Crystal record: CdAu2F8 (C2/m)

CdAu2F8 was built from MgAu2F8 (C2/m) by replacing Mg by Cd.

r2SCAN+rVV10: meta-GGA DFT (our DFT code), gave the structure
HSE06: hybrid DFT (our DFT code), at the r2SCAN+rVV10 geometry
rVV10: plane-wave DFT (our DFT code), relaxed for itself

Computing times, on virtual CPUs of a shared AMD EPYC server
Method | k-points | One run
r2SCAN+rVV10 (our DFT code) | 5×5×5 | 57 s on 1 CPU
r2SCAN+rVV10 (VASP) | 5×5×5 | not given
rVV10 (our DFT code) | 5×5×5 | 35 s on 1 CPU
r2SCAN+rVV10+SOC (our DFT code) | 5×5×5 | 62 s on 2 CPUs
DSH (VASP) | 3×3×3 | not given
HSE06 (our DFT code) | 3×3×3 | 58 s on 1 CPU
HSE06+BSE (VASP) | 6×6×5 | not given
One run is the wall time to compute the 11-atom cell from scratch, at fixed geometry with those k-points, plus any analysis of its bands, orbitals and charges, which differs between methods. One run of DSH (VASP) leaves out the run for its permittivity. The time of a method with +BSE in its name includes its semilocal bands and screening, but not the run whose gap it borrows.

{"space_group": "C2/m (No. 12)", "abc_angstrom": [9.445, 6.544, 5.315], "angles": [90, 100.91, 90], "sites": [["F", "4i", 0.1303, 0, 0.7043], ["F", "4i", 0.4558, 0, 0.2398], ["F", "8j", 0.1606, 0.2038, 0.2513], ["Cd", "2a", 0, 0, 0], ["Au", "4i", 0.661, 0, 0.2663]]}

Cd has 6 F at 2.17 to 2.26 Å; Au has 4 F at 1.92 to 1.95 Å.

Method | Band gap (eV) | Formation energy (eV/atom) | Volume per atom (Å³) | Highest TO phonon at Γ (cm⁻¹)
r2SCAN+rVV10 | 2.19 | −1.555 | 14.66 | 602
HSE06 | 3.78 | n/a | n/a | n/a
rVV10 | 1.56 | −1.454 | 15.42 | 558

In r2SCAN+rVV10 the gap is indirect; the valence edge is mainly F p and Au d; the conduction edge is mainly Au d and F p. In VASP, r2SCAN+rVV10 gives a band gap of 2.00 eV. The hybrid DSH in the program VASP disagrees on the band gap, giving 6.32 eV. BEEF-vdW in the program VASP disagrees on the volume per atom, giving 16.94 Å³. Excitons were added by the Bethe-Salpeter equation (HSE06+BSE, in VASP), on r2SCAN bands moved rigidly to the gap of HSE06. In tests, such excitons' binding energies lay 10 to 90% above those of published calculations. The ions are held still. In a polar crystal their screening weakens the real binding, at times severalfold if it is well under 1 eV. In HSE06+BSE, the lowest direct exciton's binding energy is 3.42 eV. The binding energy counts from the smallest direct gap, and that exciton is dark or weak.

At 0 K, r2SCAN+rVV10 finds it unstable, with imaginary vibration at the zone centre (down to 32i cm⁻¹).